Relaxed structures: CuZnO2

The outermost plane of Cu on both faces of a (110) film of CuZnO2 was replaced by Mg, Ge or Pb. The film has 16 atoms in its cell. They relaxed, at the in-plane lattice that an earlier step gave it.

A (110) film of CuZnO2, about 8 Å thick ({110} on the underlying tetragonal axes), relaxed in PBEsol:
16
Lattice="3.4366 0 0 0 7.7617 0 0 0 18.9892" pbc="T T F"
Cu 3.38 0.949 6.511
O 3.379 2.957 6.581
Zn 3.381 4.853 6.557
O 3.389 6.756 6.642
Zn 3.426 2.882 8.458
Cu 3.418 6.795 8.499
O 3.405 0.897 8.631
O 3.433 4.936 8.616
O 0.032 2.992 10.358
O 0.004 6.714 10.373
Zn 0.011 1.007 10.531
Cu 0.019 4.855 10.49
O 0.048 4.895 12.347
O 0.058 0.932 12.408
Zn 0.056 6.797 12.433
Cu 0.056 2.939 12.478

A (110) film of CuZnO2, about 8 Å thick ({110} on the underlying tetragonal axes), with Mg for the outermost Cu, spin-polarized, relaxed in PBEsol:
16
Lattice="3.4366 0 0 0 7.7617 0 0 0 18.9654" pbc="T T F"
O 1.791 6.759 7.061
O 1.503 2.94 7.305
Zn 1.477 4.913 7.34
Mg 1.499 0.905 7.414
Zn 3.221 2.923 8.395
O 3.232 0.932 8.463
O 3.228 4.886 8.535
Cu 3.033 6.781 8.542
Cu 0.403 4.87 10.423
O 0.208 6.765 10.43
O 0.205 2.956 10.503
Zn 0.216 0.966 10.571
Mg 1.938 2.984 11.551
Zn 1.959 6.738 11.625
O 1.933 0.949 11.66
O 1.646 4.891 11.904

A (110) film of CuZnO2, about 8 Å thick ({110} on the underlying tetragonal axes), with Ge for the outermost Cu, spin-polarized, relaxed in PBEsol:
16
Lattice="3.4366 0 0 0 7.7617 0 0 0 18.9654" pbc="T T F"
Ge 1.366 0.603 6.523
O 1.781 6.606 7.033
O 1.376 3.014 7.217
Zn 1.31 4.872 7.506
O 3.258 0.8 7.791
Zn 3.086 2.746 8.021
Cu 2.963 6.784 8.526
O 3.09 4.759 8.713
O 0.347 6.891 10.252
Cu 0.474 4.866 10.439
Zn 0.351 1.142 10.945
O 0.179 3.089 11.174
Zn 2.127 6.778 11.46
O 2.061 0.875 11.749
O 1.656 5.044 11.932
Ge 2.071 3.286 12.443

A (110) film of CuZnO2, about 8 Å thick ({110} on the underlying tetragonal axes), with Pb for the outermost Cu, spin-polarized, relaxed in PBEsol:
16
Lattice="3.4366 0 0 0 7.7617 0 0 0 18.9654" pbc="T T F"
Pb 0.798 1.591 6.211
O 2.471 3.122 6.275
Zn 2.292 4.883 6.766
O 1.995 6.653 7.03
O 0.877 1.912 8.378
O 3.259 4.693 8.686
Cu 2.787 6.681 8.651
Zn 2.563 2.881 8.775
Zn 0.874 1.008 10.19
Cu 0.649 4.97 10.315
O 0.178 6.958 10.279
O 2.56 1.977 10.588
O 1.441 4.997 11.936
Zn 1.145 6.768 12.199
O 0.965 0.766 12.69
Pb 2.639 2.298 12.755
